Relaxed structures: FePt9Ga2

In FePt9Ga2, one Ga atom in 8 was replaced by Zn or In. All runs used one cell of 48 atoms, in which the atoms and the lattice relaxed.

Zn substituting for Ga in FePt9Ga2 (P4/mmm), 1 in 8, spin-polarized, not the ground state, relaxed in r2SCAN:
{"group": "I4mm", "cell": {"a": 7.803, "c": 23.398}, "sites": [["Fe", "2a", 0, 0, 0.0007], ["Fe", "2a", 0, 0, 0.5], ["Fe", "4b", 0, 0.5, 0.0002], ["Ga", "2a", 0, 0, 0.3319], ["Ga", "2a", 0, 0, 0.6669], ["Ga", "2a", 0, 0, 0.8331], ["Ga", "4b", 0, 0.5, 0.1669], ["Ga", "4b", 0, 0.5, 0.3329], ["Pt", "8c", 0.2493, 0.2493, 0.6662], ["Pt", "8c", 0.2495, 0.2495, 0.3339], ["Pt", "8c", 0.2498, 0.2498, 0], ["Pt", "8d", 0, 0.2499, 0.4181], ["Pt", "8d", 0, 0.2499, 0.5819], ["Pt", "8d", 0, 0.25, 0.7502], ["Pt", "8d", 0, 0.25, 0.9181], ["Pt", "8d", 0, 0.2502, 0.2497], ["Pt", "8d", 0, 0.2502, 0.0821], ["Zn", "2a", 0, 0, 0.1663]]}

Zn substituting for Ga in FePt9Ga2 (P4/mmm), 1 in 8, spin-polarized, not the ground state, relaxed in PBEsol:
{"group": "I4mm", "cell": {"a": 7.756, "c": 23.29}, "sites": [["Fe", "2a", 0, 0, 0.0006], ["Fe", "2a", 0, 0, 0.5], ["Fe", "4b", 0, 0.5, 0.0002], ["Ga", "2a", 0, 0, 0.3324], ["Ga", "2a", 0, 0, 0.6667], ["Ga", "2a", 0, 0, 0.8333], ["Ga", "4b", 0, 0.5, 0.1668], ["Ga", "4b", 0, 0.5, 0.333], ["Pt", "8c", 0.2494, 0.2494, 0.6661], ["Pt", "8c", 0.2495, 0.2495, 0.334], ["Pt", "8c", 0.2498, 0.2498, 0], ["Pt", "8d", 0, 0.2499, 0.4184], ["Pt", "8d", 0, 0.2499, 0.5816], ["Pt", "8d", 0, 0.25, 0.7502], ["Pt", "8d", 0, 0.25, 0.9183], ["Pt", "8d", 0, 0.25, 0.2497], ["Pt", "8d", 0, 0.2502, 0.0818], ["Zn", "2a", 0, 0, 0.1661]]}

In substituting for Ga in FePt9Ga2 (P4/mmm), 1 in 8, spin-polarized, not the ground state, relaxed in r2SCAN:
{"group": "I4mm", "cell": {"a": 7.823, "c": 23.475}, "sites": [["Fe", "2a", 0, 0, 0.0006], ["Fe", "2a", 0, 0, 0.4996], ["Fe", "4b", 0, 0.5, 0.4992], ["Ga", "2a", 0, 0, 0.3319], ["Ga", "2a", 0, 0, 0.6671], ["Ga", "2a", 0, 0, 0.8337], ["Ga", "4b", 0, 0.5, 0.167], ["Ga", "4b", 0, 0.5, 0.3341], ["In", "2a", 0, 0, 0.1662], ["Pt", "8c", 0.2444, 0.2444, 0.6662], ["Pt", "8c", 0.2496, 0.2496, 0.3344], ["Pt", "8c", 0.2499, 0.2499, 0.9995], ["Pt", "8d", 0, 0.2488, 0.7514], ["Pt", "8d", 0, 0.2489, 0.5807], ["Pt", "8d", 0, 0.2497, 0.418], ["Pt", "8d", 0, 0.2497, 0.918], ["Pt", "8d", 0, 0.2538, 0.0809], ["Pt", "8d", 0, 0.2541, 0.2509]]}

In substituting for Ga in FePt9Ga2 (P4/mmm), 1 in 8, spin-polarized, not the ground state, relaxed in PBEsol:
{"group": "I4mm", "cell": {"a": 7.775, "c": 23.373}, "sites": [["Fe", "2a", 0, 0, 0.0004], ["Fe", "2a", 0, 0, 0.4995], ["Fe", "4b", 0, 0.5, 0.4993], ["Ga", "2a", 0, 0, 0.3323], ["Ga", "2a", 0, 0, 0.6669], ["Ga", "2a", 0, 0, 0.8339], ["Ga", "4b", 0, 0.5, 0.1668], ["Ga", "4b", 0, 0.5, 0.3342], ["In", "2a", 0, 0, 0.1661], ["Pt", "8c", 0.2444, 0.2444, 0.6661], ["Pt", "8c", 0.2495, 0.2495, 0.3345], ["Pt", "8c", 0.2499, 0.2499, 0.9995], ["Pt", "8d", 0, 0.2488, 0.7514], ["Pt", "8d", 0, 0.249, 0.5805], ["Pt", "8d", 0, 0.2497, 0.4183], ["Pt", "8d", 0, 0.2498, 0.9183], ["Pt", "8d", 0, 0.2537, 0.0807], ["Pt", "8d", 0, 0.2538, 0.2509]]}
